Relaxed structures: Ga5AlN5As

In Ga5AlN5As, every N atom was replaced by P or Sb. Each began in the structure of Ga5AlN5As, and the atoms and the lattice relaxed within its symmetry.

Ga5AlN5As (P3m1), relaxed in PBEsol+D3 (GPAW):
{"group": "P3m1", "cell": {"a": 3.301, "c": 16.573}, "sites": [["Al", "1a", 0, 0, 0.6989], ["As", "1b", "1/3", "2/3", 0.6202], ["Ga", "1a", 0, 0, 0.0059], ["Ga", "1a", 0, 0, 0.317], ["Ga", "1b", "1/3", "2/3", 0.1615], ["Ga", "1b", "1/3", "2/3", 0.4727], ["Ga", "1b", "1/3", "2/3", 0.8501], ["N", "1a", 0, 0, 0.1249], ["N", "1a", 0, 0, 0.4369], ["N", "1a", 0, 0, 0.8121], ["N", "1b", "1/3", "2/3", 0.2809], ["N", "1b", "1/3", "2/3", 0.9688]]}

Ga5AlN5As (P3m1), relaxed in MS0 (VASP):
{"group": "P3m1", "cell": {"a": 3.286, "c": 16.472}, "sites": [["Al", "1a", 0, 0, 0.6996], ["As", "1b", "1/3", "2/3", 0.6205], ["Ga", "1a", 0, 0, 0.0068], ["Ga", "1a", 0, 0, 0.3154], ["Ga", "1b", "1/3", "2/3", 0.1623], ["Ga", "1b", "1/3", "2/3", 0.4709], ["Ga", "1b", "1/3", "2/3", 0.8509], ["N", "1a", 0, 0, 0.1255], ["N", "1a", 0, 0, 0.435], ["N", "1a", 0, 0, 0.8134], ["N", "1b", "1/3", "2/3", 0.2803], ["N", "1b", "1/3", "2/3", 0.9694]]}

Ga5AlN5As (P3m1), relaxed in LDA (SIESTA):
{"group": "P3m1", "cell": {"a": 3.264, "c": 16.408}, "sites": [["Al", "1a", 0, 0, 0.6996], ["As", "1b", "1/3", "2/3", 0.62], ["Ga", "1a", 0, 0, 0.0064], ["Ga", "1a", 0, 0, 0.3163], ["Ga", "1b", "1/3", "2/3", 0.1613], ["Ga", "1b", "1/3", "2/3", 0.4715], ["Ga", "1b", "1/3", "2/3", 0.8513], ["N", "1a", 0, 0, 0.1249], ["N", "1a", 0, 0, 0.4356], ["N", "1a", 0, 0, 0.8136], ["N", "1b", "1/3", "2/3", 0.2802], ["N", "1b", "1/3", "2/3", 0.9695]]}

Ga5AlP5As (P3m1), relaxed in r2SCAN (our DFT code):
{"group": "P3m1", "cell": {"a": 3.869, "c": 19.155}, "sites": [["Al", "1a", 0, 0, 0.6705], ["As", "1b", "1/3", "2/3", 0.6241], ["Ga", "1a", 0, 0, 0.0012], ["Ga", "1a", 0, 0, 0.3313], ["Ga", "1b", "1/3", "2/3", 0.1662], ["Ga", "1b", "1/3", "2/3", 0.4961], ["Ga", "1b", "1/3", "2/3", 0.8362], ["P", "1a", 0, 0, 0.1249], ["P", "1a", 0, 0, 0.4551], ["P", "1a", 0, 0, 0.7946], ["P", "1b", "1/3", "2/3", 0.29], ["P", "1b", "1/3", "2/3", 0.9599]]}

Ga5AlP5As (P3m1), relaxed in PBEsol (our DFT code):
{"group": "P3m1", "cell": {"a": 3.861, "c": 19.11}, "sites": [["Al", "1a", 0, 0, 0.6707], ["As", "1b", "1/3", "2/3", 0.6238], ["Ga", "1a", 0, 0, 0.0013], ["Ga", "1a", 0, 0, 0.3311], ["Ga", "1b", "1/3", "2/3", 0.1661], ["Ga", "1b", "1/3", "2/3", 0.4958], ["Ga", "1b", "1/3", "2/3", 0.8364], ["P", "1a", 0, 0, 0.125], ["P", "1a", 0, 0, 0.4549], ["P", "1a", 0, 0, 0.7949], ["P", "1b", "1/3", "2/3", 0.2899], ["P", "1b", "1/3", "2/3", 0.9601]]}

Ga5AlP5As (P3m1), relaxed in r2SCAN+rVV10 (VASP):
{"group": "P3m1", "cell": {"a": 3.858, "c": 19.103}, "sites": [["Al", "1a", 0, 0, 0.6707], ["As", "1b", "1/3", "2/3", 0.624], ["Ga", "1a", 0, 0, 0.0013], ["Ga", "1a", 0, 0, 0.331], ["Ga", "1b", "1/3", "2/3", 0.1661], ["Ga", "1b", "1/3", "2/3", 0.4959], ["Ga", "1b", "1/3", "2/3", 0.8364], ["P", "1a", 0, 0, 0.1249], ["P", "1a", 0, 0, 0.4549], ["P", "1a", 0, 0, 0.7948], ["P", "1b", "1/3", "2/3", 0.2899], ["P", "1b", "1/3", "2/3", 0.9601]]}

Ga5AlP5As (P3m1), relaxed in MS0 (VASP):
{"group": "P3m1", "cell": {"a": 3.871, "c": 19.219}, "sites": [["Al", "1a", 0, 0, 0.6705], ["As", "1b", "1/3", "2/3", 0.6241], ["Ga", "1a", 0, 0, 0.0014], ["Ga", "1a", 0, 0, 0.3306], ["Ga", "1b", "1/3", "2/3", 0.1676], ["Ga", "1b", "1/3", "2/3", 0.4965], ["Ga", "1b", "1/3", "2/3", 0.8352], ["P", "1a", 0, 0, 0.1255], ["P", "1a", 0, 0, 0.4549], ["P", "1a", 0, 0, 0.7939], ["P", "1b", "1/3", "2/3", 0.2904], ["P", "1b", "1/3", "2/3", 0.9595]]}

Ga5AlP5As (P3m1), relaxed in HSE06 (our DFT code):
{"group": "P3m1", "cell": {"a": 3.879, "c": 19.176}, "sites": [["Al", "1a", 0, 0, 0.6706], ["As", "1b", "1/3", "2/3", 0.6243], ["Ga", "1a", 0, 0, 0.001], ["Ga", "1a", 0, 0, 0.3312], ["Ga", "1b", "1/3", "2/3", 0.1661], ["Ga", "1b", "1/3", "2/3", 0.4961], ["Ga", "1b", "1/3", "2/3", 0.8359], ["P", "1a", 0, 0, 0.125], ["P", "1a", 0, 0, 0.4552], ["P", "1a", 0, 0, 0.7945], ["P", "1b", "1/3", "2/3", 0.2901], ["P", "1b", "1/3", "2/3", 0.9599]]}

Ga5AlSb5As (P3m1), relaxed in PBEsol (our DFT code):
{"group": "P3m1", "cell": {"a": 4.258, "c": 21.041}, "sites": [["Al", "1a", 0, 0, 0.658], ["As", "1b", "1/3", "2/3", 0.6253], ["Ga", "1a", 0, 0, 0.3381], ["Ga", "1a", 0, 0, 0.9989], ["Ga", "1b", "1/3", "2/3", 0.1686], ["Ga", "1b", "1/3", "2/3", 0.5078], ["Ga", "1b", "1/3", "2/3", 0.8294], ["Sb", "1a", 0, 0, 0.1248], ["Sb", "1a", 0, 0, 0.4639], ["Sb", "1a", 0, 0, 0.7855], ["Sb", "1b", "1/3", "2/3", 0.2944], ["Sb", "1b", "1/3", "2/3", 0.9553]]}

Ga5AlSb5As (P3m1), relaxed in PBEsol+D3 (GPAW):
{"group": "P3m1", "cell": {"a": 4.238, "c": 20.969}, "sites": [["Al", "1a", 0, 0, 0.6586], ["As", "1b", "1/3", "2/3", 0.6256], ["Ga", "1a", 0, 0, 0.3379], ["Ga", "1a", 0, 0, 0.999], ["Ga", "1b", "1/3", "2/3", 0.1685], ["Ga", "1b", "1/3", "2/3", 0.5075], ["Ga", "1b", "1/3", "2/3", 0.8296], ["Sb", "1a", 0, 0, 0.1247], ["Sb", "1a", 0, 0, 0.4635], ["Sb", "1a", 0, 0, 0.7856], ["Sb", "1b", "1/3", "2/3", 0.2942], ["Sb", "1b", "1/3", "2/3", 0.9553]]}

Ga5AlSb5As (P3m1), relaxed in r2SCAN+rVV10 (VASP):
{"group": "P3m1", "cell": {"a": 4.254, "c": 21.083}, "sites": [["Al", "1a", 0, 0, 0.6587], ["As", "1b", "1/3", "2/3", 0.6249], ["Ga", "1a", 0, 0, 0.3377], ["Ga", "1a", 0, 0, 0.9991], ["Ga", "1b", "1/3", "2/3", 0.1685], ["Ga", "1b", "1/3", "2/3", 0.5075], ["Ga", "1b", "1/3", "2/3", 0.8299], ["Sb", "1a", 0, 0, 0.1248], ["Sb", "1a", 0, 0, 0.4633], ["Sb", "1a", 0, 0, 0.7858], ["Sb", "1b", "1/3", "2/3", 0.2942], ["Sb", "1b", "1/3", "2/3", 0.9555]]}

Ga5AlSb5As (P3m1), relaxed in MS0 (VASP):
{"group": "P3m1", "cell": {"a": 4.251, "c": 21.218}, "sites": [["Al", "1a", 0, 0, 0.6591], ["As", "1b", "1/3", "2/3", 0.6252], ["Ga", "1a", 0, 0, 0], ["Ga", "1a", 0, 0, 0.3378], ["Ga", "1b", "1/3", "2/3", 0.1673], ["Ga", "1b", "1/3", "2/3", 0.5086], ["Ga", "1b", "1/3", "2/3", 0.8297], ["Sb", "1a", 0, 0, 0.1244], ["Sb", "1a", 0, 0, 0.4634], ["Sb", "1a", 0, 0, 0.7859], ["Sb", "1b", "1/3", "2/3", 0.2932], ["Sb", "1b", "1/3", "2/3", 0.9553]]}

Ga5AlSb5As (P3m1), relaxed in HSE06 (our DFT code):
{"group": "P3m1", "cell": {"a": 4.276, "c": 21.138}, "sites": [["Al", "1a", 0, 0, 0.6589], ["As", "1b", "1/3", "2/3", 0.6251], ["Ga", "1a", 0, 0, 0.3377], ["Ga", "1a", 0, 0, 0.9989], ["Ga", "1b", "1/3", "2/3", 0.1683], ["Ga", "1b", "1/3", "2/3", 0.5075], ["Ga", "1b", "1/3", "2/3", 0.8296], ["Sb", "1a", 0, 0, 0.1249], ["Sb", "1a", 0, 0, 0.4636], ["Sb", "1a", 0, 0, 0.7859], ["Sb", "1b", "1/3", "2/3", 0.2943], ["Sb", "1b", "1/3", "2/3", 0.9555]]}

Ga5AlSb5As (P3m1), relaxed in LDA (SIESTA):
{"group": "P3m1", "cell": {"a": 4.241, "c": 20.951}, "sites": [["Al", "1a", 0, 0, 0.6583], ["As", "1b", "1/3", "2/3", 0.6253], ["Ga", "1a", 0, 0, 0.3379], ["Ga", "1a", 0, 0, 0.999], ["Ga", "1b", "1/3", "2/3", 0.1685], ["Ga", "1b", "1/3", "2/3", 0.5075], ["Ga", "1b", "1/3", "2/3", 0.8296], ["Sb", "1a", 0, 0, 0.1248], ["Sb", "1a", 0, 0, 0.4636], ["Sb", "1a", 0, 0, 0.7857], ["Sb", "1b", "1/3", "2/3", 0.2943], ["Sb", "1b", "1/3", "2/3", 0.9554]]}
